Relaxed structures: La3BiS2

Films of La3BiS2 with (11-20) faces were cut to different thicknesses. Each has the bulk's composition, and bare surfaces. Indices refer to the conventional cell of the ordered crystal (P-3m1). The in-plane lattice was held at the bulk's, and all atoms relaxed.

La3BiS2 (P-3m1), relaxed in PBEsol:
{"group": "P-3m1", "cell": {"a": 4.281, "c": 10.488}, "sites": [["Bi", "1b", 0, 0, 0.5], ["La", "1a", 0, 0, 0], ["La", "2d", "1/3", "2/3", 0.3039], ["S", "2d", "1/3", "2/3", 0.8468]]}

The (11-20) surface of La3BiS2 (P-3m1), 4.3 Å film, relaxed in r2SCAN:
12
Lattice="10.62 0 0 0 7.536 0 0 0 15.1391" pbc="T T F"
Bi 5.31 3.768 5.952
S 1.682 1.316 6.627
S 8.938 6.22 6.627
La 0 3.768 6.793
La 7.178 1.058 6.85
La 3.442 6.478 6.85
La 0 0 8.346
La 3.442 2.71 8.289
La 7.178 4.826 8.289
S 8.938 2.452 8.512
S 1.682 5.084 8.512
Bi 5.31 0 9.187

The (11-20) surface of La3BiS2 (P-3m1), 4.3 Å film, relaxed in PBEsol:
12
Lattice="10.4876 0 0 0 7.4152 0 0 0 15.1391" pbc="T T F"
Bi 5.244 3.708 5.963
S 1.666 1.306 6.64
S 8.822 6.109 6.64
La 7.092 1.023 6.841
La 0 3.708 6.793
La 3.395 6.392 6.841
La 0 0 8.346
La 3.395 2.684 8.298
La 7.092 4.731 8.298
S 8.822 2.401 8.5
S 1.666 5.014 8.5
Bi 5.244 0 9.176

The (11-20) surface of La3BiS2 (P-3m1), 6.4 Å film, relaxed in r2SCAN:
18
Lattice="10.62 0 0 0 7.536 0 0 0 17.2782" pbc="T T F"
Bi 5.31 3.768 6.082
La 7.359 1.185 6.589
S 1.655 1.298 6.618
S 8.965 6.238 6.618
La 3.261 6.351 6.589
La 0 3.768 6.761
La 0 0 8.639
Bi 5.31 0 8.639
S 8.927 2.472 8.639
La 3.384 2.62 8.639
La 7.236 4.916 8.639
S 1.693 5.064 8.639
La 0 3.768 10.517
La 7.359 1.185 10.689
S 1.655 1.298 10.66
S 8.965 6.238 10.66
La 3.261 6.351 10.689
Bi 5.31 3.768 11.196

The (11-20) surface of La3BiS2 (P-3m1), 6.4 Å film, relaxed in PBEsol:
18
Lattice="10.4876 0 0 0 7.4152 0 0 0 17.2782" pbc="T T F"
Bi 5.244 3.708 6.119
La 7.297 1.156 6.617
S 1.636 1.288 6.633
S 8.851 6.128 6.633
La 3.191 6.259 6.617
La 0 3.708 6.768
La 0 0 8.639
Bi 5.244 0 8.639
S 8.831 2.439 8.639
La 3.326 2.585 8.639
La 7.162 4.83 8.639
S 1.657 4.976 8.639
La 0 3.708 10.51
S 1.636 1.288 10.645
S 8.851 6.128 10.645
La 7.297 1.156 10.662
La 3.191 6.259 10.662
Bi 5.244 3.708 11.159

The (11-20) surface of La3BiS2 (P-3m1), 8.6 Å film, relaxed in r2SCAN:
24
Lattice="10.62 0 0 0 7.536 0 0 0 19.4174" pbc="T T F"
Bi 5.31 3.768 6.076
La 7.397 1.222 6.61
S 1.57 1.256 6.588
La 3.223 6.314 6.61
S 9.05 6.28 6.588
La 0 3.768 6.74
La 3.307 2.562 8.508
La 7.313 4.974 8.508
Bi 5.31 0 8.587
La 0 0 8.711
S 8.911 2.464 8.651
S 1.709 5.072 8.651
La 0 3.768 10.706
S 1.709 1.304 10.766
Bi 5.31 3.768 10.83
S 8.911 6.232 10.766
La 7.313 1.206 10.909
La 3.307 6.33 10.909
La 0 0 12.678
La 3.223 2.546 12.808
S 9.05 2.512 12.829
S 1.57 5.024 12.829
La 7.397 4.99 12.808
Bi 5.31 0 13.341

The (11-20) surface of La3BiS2 (P-3m1), 8.6 Å film, relaxed in PBEsol:
24
Lattice="10.4876 0 0 0 7.4152 0 0 0 19.4174" pbc="T T F"
Bi 5.244 3.708 6.156
S 1.547 1.245 6.615
La 7.321 1.18 6.649
La 3.166 6.235 6.649
S 8.941 6.171 6.615
La 0 3.708 6.791
La 3.241 2.523 8.548
La 7.246 4.893 8.548
Bi 5.244 0 8.608
La 0 0 8.719
S 8.807 2.42 8.665
S 1.681 4.995 8.665
La 0 3.708 10.699
S 1.681 1.287 10.753
Bi 5.244 3.708 10.809
S 8.807 6.128 10.753
La 7.246 1.185 10.869
La 3.241 6.23 10.869
La 0 0 12.626
La 3.166 2.528 12.768
S 8.941 2.463 12.803
La 7.321 4.887 12.768
S 1.547 4.952 12.803
Bi 5.244 0 13.262
